Relaxed structures: ZnO

Biaxial strain was applied to ZnO in the (10-10) plane. Positive strain is tensile. The atoms and the rest of the lattice relaxed, so that the only stress is the imposed one.

ZnO (P63mc), relaxed in r2SCAN+D4 (VASP):
{"group": "P6_3mc", "cell": {"a": 3.231, "c": 5.215}, "sites": [["O", "2b", "1/3", "2/3", 0.1266], ["Zn", "2b", "1/3", "2/3", 0.5052]]}

ZnO (P63mc), -2.4% biaxial strain in the (10-10) plane, relaxed in HSE06 (our DFT code):
{"group": "Cmc2_1", "cell": {"a": 3.172, "b": 5.775, "c": 5.098}, "sites": [["O", "4a", 0, 0.3384, 0.8777], ["Zn", "4a", 0, 0.3363, 0.4905]]}

ZnO (P63mc), -2.4% biaxial strain in the (10-10) plane, relaxed in r2SCAN (our DFT code):
{"group": "Cmc2_1", "cell": {"a": 3.157, "b": 5.76, "c": 5.087}, "sites": [["O", "4a", 0, 0.3387, 0.8776], ["Zn", "4a", 0, 0.3366, 0.4906]]}

ZnO (P63mc), -2.4% biaxial strain in the (10-10) plane, relaxed in r2SCAN+D4 (VASP):
{"group": "Cmc2_1", "cell": {"a": 3.154, "b": 5.755, "c": 5.088}, "sites": [["O", "4a", 0, 0.3389, 0.8774], ["Zn", "4a", 0, 0.3365, 0.4908]]}

ZnO (P63mc), -2.4% biaxial strain in the (10-10) plane, relaxed in LDA (CP2K):
{"group": "Cmc2_1", "cell": {"a": 3.125, "b": 5.709, "c": 5.062}, "sites": [["O", "4a", 0, 0.3388, 0.8768], ["Zn", "4a", 0, 0.3368, 0.4914]]}

ZnO (P63mc), -1.2% biaxial strain in the (10-10) plane, relaxed in HSE06 (our DFT code):
{"group": "Cmc2_1", "cell": {"a": 3.211, "b": 5.701, "c": 5.161}, "sites": [["O", "4a", 0, 0.3359, 0.8759], ["Zn", "4a", 0, 0.3347, 0.4923]]}

ZnO (P63mc), -1.2% biaxial strain in the (10-10) plane, relaxed in r2SCAN (our DFT code):
{"group": "Cmc2_1", "cell": {"a": 3.196, "b": 5.681, "c": 5.15}, "sites": [["O", "4a", 0, 0.3361, 0.8757], ["Zn", "4a", 0, 0.3349, 0.4925]]}

ZnO (P63mc), -1.2% biaxial strain in the (10-10) plane, relaxed in r2SCAN+D4 (VASP):
{"group": "Cmc2_1", "cell": {"a": 3.192, "b": 5.676, "c": 5.151}, "sites": [["O", "4a", 0, 0.3361, 0.8754], ["Zn", "4a", 0, 0.3351, 0.4928]]}

ZnO (P63mc), -1.2% biaxial strain in the (10-10) plane, relaxed in LDA (CP2K):
{"group": "Cmc2_1", "cell": {"a": 3.164, "b": 5.628, "c": 5.124}, "sites": [["O", "4a", 0, 0.3358, 0.8748], ["Zn", "4a", 0, 0.3354, 0.4934]]}

ZnO (P63mc), +1.2% biaxial strain in the (10-10) plane, relaxed in HSE06 (our DFT code):
{"group": "Cmc2_1", "cell": {"a": 3.289, "b": 5.558, "c": 5.286}, "sites": [["O", "4a", 0, 0.3307, 0.6271], ["Zn", "4a", 0, 0.332, 0.0047]]}

ZnO (P63mc), +1.2% biaxial strain in the (10-10) plane, relaxed in r2SCAN (our DFT code):
{"group": "Cmc2_1", "cell": {"a": 3.274, "b": 5.527, "c": 5.275}, "sites": [["O", "4a", 0, 0.3305, 0.6277], ["Zn", "4a", 0, 0.3318, 0.0041]]}

ZnO (P63mc), +1.2% biaxial strain in the (10-10) plane, relaxed in r2SCAN+D4 (VASP):
{"group": "Cmc2_1", "cell": {"a": 3.27, "b": 5.516, "c": 5.276}, "sites": [["O", "4a", 0, 0.3306, 0.6283], ["Zn", "4a", 0, 0.3314, 0.0035]]}

ZnO (P63mc), +1.2% biaxial strain in the (10-10) plane, relaxed in LDA (CP2K):
{"group": "Cmc2_1", "cell": {"a": 3.241, "b": 5.468, "c": 5.248}, "sites": [["O", "4a", 0, 0.3306, 0.6286], ["Zn", "4a", 0, 0.3315, 0.0032]]}

ZnO (P63mc), +2.4% biaxial strain in the (10-10) plane, relaxed in HSE06 (our DFT code):
{"group": "Cmc2_1", "cell": {"a": 3.328, "b": 5.49, "c": 5.349}, "sites": [["O", "4a", 0, 0.328, 0.8716], ["Zn", "4a", 0, 0.3308, 0.4966]]}

ZnO (P63mc), +2.4% biaxial strain in the (10-10) plane, relaxed in r2SCAN (our DFT code):
{"group": "Cmc2_1", "cell": {"a": 3.313, "b": 5.452, "c": 5.337}, "sites": [["O", "4a", 0, 0.3275, 0.8709], ["Zn", "4a", 0, 0.3304, 0.4973]]}

ZnO (P63mc), +2.4% biaxial strain in the (10-10) plane, relaxed in LDA (Quantum ESPRESSO):
{"group": "Cmc2_1", "cell": {"a": 3.267, "b": 5.368, "c": 5.281}, "sites": [["O", "4a", 0, 0.3271, 0.8702], ["Zn", "4a", 0, 0.3302, 0.498]]}

ZnO (P63mc), +2.4% biaxial strain in the (10-10) plane, relaxed in r2SCAN+D4 (VASP):
{"group": "Cmc2_1", "cell": {"a": 3.309, "b": 5.444, "c": 5.338}, "sites": [["O", "4a", 0, 0.3274, 0.6295], ["Zn", "4a", 0, 0.3303, 0.0023]]}

ZnO (P63mc), +2.4% biaxial strain in the (10-10) plane, other dimensions held, relaxed in HSE06 (our DFT code):
{"group": "Cmc2_1", "cell": {"a": 3.328, "b": 5.628, "c": 5.349}, "sites": [["O", "4a", 0, 0.3309, 0.8731], ["Zn", "4a", 0, 0.3322, 0.4951]]}

ZnO (P63mc), +2.4% biaxial strain in the (10-10) plane, other dimensions held, relaxed in r2SCAN+D4 (VASP):
{"group": "Cmc2_1", "cell": {"a": 3.309, "b": 5.596, "c": 5.338}, "sites": [["O", "4a", 0, 0.3307, 0.6277], ["Zn", "4a", 0, 0.3322, 0.0041]]}

ZnO (P63mc), +2.4% biaxial strain in the (10-10) plane, other dimensions held, relaxed in LDA (CP2K):
{"group": "Cmc2_1", "cell": {"a": 3.279, "b": 5.546, "c": 5.311}, "sites": [["O", "4a", 0, 0.331, 0.6282], ["Zn", "4a", 0, 0.3318, 0.0036]]}
